Relaxed structures: Ni3Cu4

Films of Ni3Cu4 with (100) faces were cut to different thicknesses. Each has the bulk's composition, and bare surfaces. The in-plane lattice was held at the bulk's, and all atoms relaxed.

Ni3Cu4 (C2/m), spin-polarized, relaxed in r2SCAN:
{"group": "C2/m", "cell": {"a": 12.315, "b": 2.442, "c": 5.964, "beta": 118.77}, "sites": [["Cu", "4i", 0.0636, 0.5, 0.7281], ["Cu", "4i", 0.1497, 0, 0.464], ["Ni", "2a", 0, 0, 0], ["Ni", "4i", 0.2136, 0, 0.1259]]}

Ni3Cu4 (C2/m), spin-polarized, relaxed in PBEsol:
{"group": "C2/m", "cell": {"a": 12.284, "b": 2.428, "c": 5.944, "beta": 118.85}, "sites": [["Cu", "4i", 0.064, 0.5, 0.7287], ["Cu", "4i", 0.1496, 0, 0.4641], ["Ni", "2a", 0, 0, 0], ["Ni", "4i", 0.2133, 0, 0.1269]]}

Ni3Cu4 (C2/m), spin-polarized, relaxed in r2SCAN+rVV10:
{"group": "C2/m", "cell": {"a": 12.268, "b": 2.431, "c": 5.941, "beta": 118.77}, "sites": [["Cu", "4i", 0.0637, 0.5, 0.7279], ["Cu", "4i", 0.1496, 0, 0.4637], ["Ni", "2a", 0, 0, 0], ["Ni", "4i", 0.2136, 0, 0.1263]]}

The (100) surface of Ni3Cu4 (C2/m), 5.4 Å film, spin-polarized, relaxed in r2SCAN:
7
Lattice="5.9638 0 0 0 2.4419 0 0 0 17.5892" pbc="T T F"
Ni 2.582 1.221 6.561
Cu 4.87 1.221 7.31
Cu 0.952 0 7.975
Ni 2.976 1.221 8.795
Cu 5.001 0 9.615
Cu 1.082 1.221 10.279
Ni 3.371 1.221 11.028

The (100) surface of Ni3Cu4 (C2/m), 5.4 Å film, spin-polarized, relaxed in PBEsol:
7
Lattice="5.9442 0 0 0 2.4279 0 0 0 17.5892" pbc="T T F"
Ni 2.574 1.214 6.578
Cu 4.856 1.214 7.319
Cu 0.954 0 7.977
Ni 2.966 1.214 8.795
Cu 4.979 0 9.612
Cu 1.077 1.214 10.271
Ni 3.359 1.214 11.011

The (100) surface of Ni3Cu4 (C2/m), 5.4 Å film, spin-polarized, relaxed in r2SCAN+rVV10:
7
Lattice="5.941 0 0 0 2.431 0 0 0 17.5892" pbc="T T F"
Ni 2.567 1.216 6.563
Cu 4.85 1.216 7.308
Cu 0.946 0 7.981
Ni 2.965 1.216 8.795
Cu 4.984 0 9.609
Cu 1.08 1.216 10.281
Ni 3.363 1.216 11.026

The (100) surface of Ni3Cu4 (C2/m), 10.8 Å film, spin-polarized, relaxed in r2SCAN:
14
Lattice="5.9638 0 0 0 2.4419 0 0 0 22.9672" pbc="T T F"
Ni 2.569 1.221 6.553
Cu 4.868 1.221 7.258
Cu 0.96 0 7.992
Ni 2.954 1.221 8.795
Cu 4.992 0 9.481
Cu 1.103 1.221 10.387
Ni 3.494 1.221 11.094
Ni 5.435 0 11.873
Cu 1.862 0 12.58
Cu 3.937 1.221 13.486
Ni 0.011 0 14.172
Cu 2.005 1.221 14.976
Cu 4.061 0 15.709
Ni 0.396 0 16.414

The (100) surface of Ni3Cu4 (C2/m), 10.8 Å film, spin-polarized, relaxed in PBEsol:
14
Lattice="5.9442 0 0 0 2.4279 0 0 0 22.9672" pbc="T T F"
Ni 2.557 1.214 6.582
Cu 4.846 1.214 7.277
Cu 0.954 0 7.996
Ni 2.938 1.214 8.813
Cu 4.973 0 9.494
Cu 1.093 1.214 10.396
Ni 3.476 1.214 11.088
Ni 5.423 0 11.88
Cu 1.863 0 12.572
Cu 3.926 1.214 13.474
Ni 0.017 0 14.154
Cu 2.001 1.214 14.971
Cu 4.053 0 15.69
Ni 0.398 0 16.385

The (100) surface of Ni3Cu4 (C2/m), 10.8 Å film, spin-polarized, relaxed in r2SCAN+rVV10:
14
Lattice="5.941 0 0 0 2.431 0 0 0 22.9672" pbc="T T F"
Ni 2.555 1.216 6.564
Cu 4.849 1.216 7.268
Cu 0.955 0 8.006
Ni 2.944 1.216 8.803
Cu 4.974 0 9.489
Cu 1.1 1.216 10.391
Ni 3.479 1.216 11.095
Ni 5.416 0 11.873
Cu 1.853 0 12.577
Cu 3.921 1.216 13.478
Ni 0.009 0 14.165
Cu 1.999 1.216 14.961
Cu 4.045 0 15.7
Ni 0.398 0 16.403

The (100) surface of Ni3Cu4 (C2/m), 16.1 Å film, spin-polarized, relaxed in r2SCAN:
21
Lattice="5.9638 0 0 0 2.4419 0 0 0 28.3453" pbc="T T F"
Ni 2.575 1.221 6.543
Cu 4.873 1.221 7.247
Cu 0.965 0 7.981
Ni 2.96 1.221 8.786
Cu 4.997 0 9.473
Cu 1.107 1.221 10.375
Ni 3.505 1.221 11.085
Ni 5.441 0 11.87
Cu 1.868 0 12.552
Cu 3.953 1.221 13.488
Ni 5.953 0 14.173
Cu 1.988 1.221 14.857
Cu 4.073 0 15.793
Ni 0.501 0 16.475
Ni 2.436 1.221 17.26
Cu 4.834 1.221 17.97
Cu 0.944 0 18.872
Ni 2.982 1.221 19.56
Cu 4.976 0 20.365
Cu 1.069 1.221 21.098
Ni 3.366 1.221 21.802

The (100) surface of Ni3Cu4 (C2/m), 16.1 Å film, spin-polarized, relaxed in PBEsol:
21
Lattice="5.9442 0 0 0 2.4279 0 0 0 28.3453" pbc="T T F"
Ni 2.556 1.214 6.584
Cu 4.845 1.214 7.279
Cu 0.952 0 7.997
Ni 2.937 1.214 8.814
Cu 4.971 0 9.495
Cu 1.089 1.214 10.392
Ni 3.474 1.214 11.091
Ni 5.421 0 11.881
Cu 1.858 0 12.559
Cu 3.94 1.214 13.486
Ni 5.933 0 14.173
Cu 1.981 1.214 14.86
Cu 4.064 0 15.786
Ni 0.501 0 16.465
Ni 2.447 1.214 17.255
Cu 4.833 1.214 17.953
Cu 0.951 0 18.85
Ni 2.985 1.214 19.531
Cu 4.97 0 20.348
Cu 1.077 1.214 21.067
Ni 3.366 1.214 21.761

The (100) surface of Ni3Cu4 (C2/m), 16.1 Å film, spin-polarized, relaxed in r2SCAN+rVV10:
21
Lattice="5.941 0 0 0 2.431 0 0 0 28.3453" pbc="T T F"
Ni 2.563 1.216 6.564
Cu 4.856 1.216 7.267
Cu 0.963 0 8.006
Ni 2.952 1.216 8.804
Cu 4.981 0 9.49
Cu 1.106 1.216 10.388
Ni 3.491 1.216 11.096
Ni 5.423 0 11.879
Cu 1.86 0 12.559
Cu 3.937 1.216 13.49
Ni 5.93 0 14.173
Cu 1.982 1.216 14.855
Cu 4.058 0 15.786
Ni 0.496 0 16.467
Ni 2.427 1.216 17.249
Cu 4.813 1.216 17.957
Cu 0.937 0 18.855
Ni 2.967 1.216 19.541
Cu 4.956 0 20.339
Cu 1.062 1.216 21.079
Ni 3.355 1.216 21.781
